Relaxed structures: MgY3Ir2

Films of MgY3Ir2 were cut with (110) or (101) faces. Each has the bulk's composition, and bare surfaces. Indices refer to the conventional cell of the ordered crystal (P4/mmm). The in-plane lattice was held at the bulk's, and all atoms relaxed.

MgY3Ir2 (P4/mmm), relaxed in PBEsol:
{"group": "P4/mmm", "cell": {"a": 3.457, "c": 10.98}, "sites": [["Ir", "2h", 0.5, 0.5, 0.1561], ["Mg", "1d", 0.5, 0.5, 0.5], ["Y", "1a", 0, 0, 0], ["Y", "2g", 0, 0, 0.2969]]}

MgY3Ir2 (P4/mmm), relaxed in r2SCAN+rVV10:
{"group": "P4/mmm", "cell": {"a": 3.48, "c": 11.024}, "sites": [["Ir", "2h", 0.5, 0.5, 0.1559], ["Mg", "1d", 0.5, 0.5, 0.5], ["Y", "1a", 0, 0, 0], ["Y", "2g", 0, 0, 0.2971]]}

The (110) surface of MgY3Ir2 (P4/mmm), 9.8 Å film, relaxed in r2SCAN:
24
Lattice="11.0878 0 0 0 4.9375 0 0 0 20.3334" pbc="T T F"
Y 3.232 2.469 6.412
Y 7.855 2.469 6.412
Y 0 2.469 6.49
Mg 5.544 0 6.563
Ir 1.744 0 6.716
Ir 9.344 0 6.716
Mg 5.544 2.469 8.817
Ir 1.739 2.469 8.858
Ir 9.348 2.469 8.858
Y 0 0 8.965
Y 3.296 0 8.95
Y 7.792 0 8.95
Y 0 2.469 11.368
Y 3.296 2.469 11.383
Y 7.792 2.469 11.383
Ir 1.739 0 11.475
Mg 5.544 0 11.516
Ir 9.348 0 11.475
Ir 1.744 2.469 13.618
Ir 9.344 2.469 13.618
Y 0 0 13.843
Mg 5.544 2.469 13.77
Y 3.232 0 13.921
Y 7.855 0 13.921

The (110) surface of MgY3Ir2 (P4/mmm), 9.8 Å film, relaxed in PBEsol:
24
Lattice="10.9768 0 0 0 4.8894 0 0 0 20.3334" pbc="T T F"
Y 0 2.445 6.519
Y 3.204 2.445 6.45
Y 7.773 2.445 6.45
Mg 5.488 0 6.581
Ir 1.725 0 6.756
Ir 9.252 0 6.756
Mg 5.488 2.445 8.835
Ir 1.723 2.445 8.866
Ir 9.254 2.445 8.866
Y 0 0 8.983
Y 3.277 0 8.965
Y 7.7 0 8.965
Y 0 2.445 11.351
Y 3.277 2.445 11.368
Y 7.7 2.445 11.368
Ir 1.723 0 11.467
Mg 5.488 0 11.498
Ir 9.254 0 11.467
Ir 1.725 2.445 13.578
Ir 9.252 2.445 13.578
Y 0 0 13.814
Mg 5.488 2.445 13.752
Y 3.204 0 13.883
Y 7.773 0 13.883

The (110) surface of MgY3Ir2 (P4/mmm), 9.8 Å film, relaxed in r2SCAN+rVV10:
24
Lattice="11.0405 0 0 0 4.9201 0 0 0 20.3334" pbc="T T F"
Y 3.222 2.46 6.415
Y 7.819 2.46 6.415
Y 0 2.46 6.495
Mg 5.52 0 6.557
Ir 1.732 0 6.728
Ir 9.309 0 6.728
Mg 5.52 2.46 8.821
Ir 1.73 2.46 8.864
Ir 9.31 2.46 8.864
Y 0 0 8.975
Y 3.29 0 8.955
Y 7.75 0 8.955
Y 0 2.46 11.359
Y 3.29 2.46 11.378
Y 7.75 2.46 11.378
Ir 1.73 0 11.469
Mg 5.52 0 11.512
Ir 9.31 0 11.469
Ir 1.732 2.46 13.605
Ir 9.309 2.46 13.605
Y 0 0 13.838
Mg 5.52 2.46 13.776
Y 3.222 0 13.919
Y 7.819 0 13.919

The (101) surface of MgY3Ir2 (P4/mmm), 9.9 Å film, relaxed in r2SCAN:
18
Lattice="11.6245 0 0 0 3.4913 0 0 0 21.869" pbc="T T F"
Y 7.454 0 6.721
Mg 4.397 1.746 7.011
Ir 1.221 1.746 7.123
Y 10.758 0 7.718
Ir 8.425 1.746 8.63
Y 2.255 0 8.815
Y 6.337 0 9.794
Ir 0.139 1.746 9.963
Y 9.545 0 10.935
Mg 3.732 1.746 10.935
Ir 7.326 1.746 11.906
Y 1.128 0 12.075
Y 5.209 0 13.054
Ir 10.664 1.746 13.239
Y 8.331 0 14.151
Ir 6.243 1.746 14.746
Mg 3.068 1.746 14.858
Y 0.011 0 15.148

The (101) surface of MgY3Ir2 (P4/mmm), 9.9 Å film, relaxed in PBEsol:
18
Lattice="11.5084 0 0 0 3.4573 0 0 0 21.869" pbc="T T F"
Y 7.377 0 6.773
Mg 4.283 1.729 7.011
Ir 1.235 1.729 7.153
Y 10.651 0 7.726
Ir 8.349 1.729 8.668
Y 2.235 0 8.858
Y 6.273 0 9.798
Ir 0.131 1.729 9.963
Y 9.449 0 10.935
Mg 3.695 1.729 10.935
Ir 7.259 1.729 11.906
Y 1.117 0 12.071
Y 5.155 0 13.011
Ir 10.55 1.729 13.201
Y 8.248 0 14.143
Ir 6.155 1.729 14.716
Mg 3.107 1.729 14.858
Y 0.013 0 15.096

The (101) surface of MgY3Ir2 (P4/mmm), 9.9 Å film, relaxed in r2SCAN+rVV10:
18
Lattice="11.5757 0 0 0 3.4791 0 0 0 21.869" pbc="T T F"
Y 7.414 0 6.733
Mg 4.33 1.74 6.96
Ir 1.232 1.74 7.129
Y 10.713 0 7.722
Ir 8.396 1.74 8.646
Y 2.254 0 8.83
Y 6.303 0 9.794
Ir 0.138 1.74 9.964
Y 9.505 0 10.935
Mg 3.717 1.74 10.935
Ir 7.295 1.74 11.905
Y 1.13 0 12.076
Y 5.18 0 13.039
Ir 10.613 1.74 13.223
Y 8.296 0 14.147
Ir 6.202 1.74 14.74
Mg 3.104 1.74 14.909
Y 0.019 0 15.136
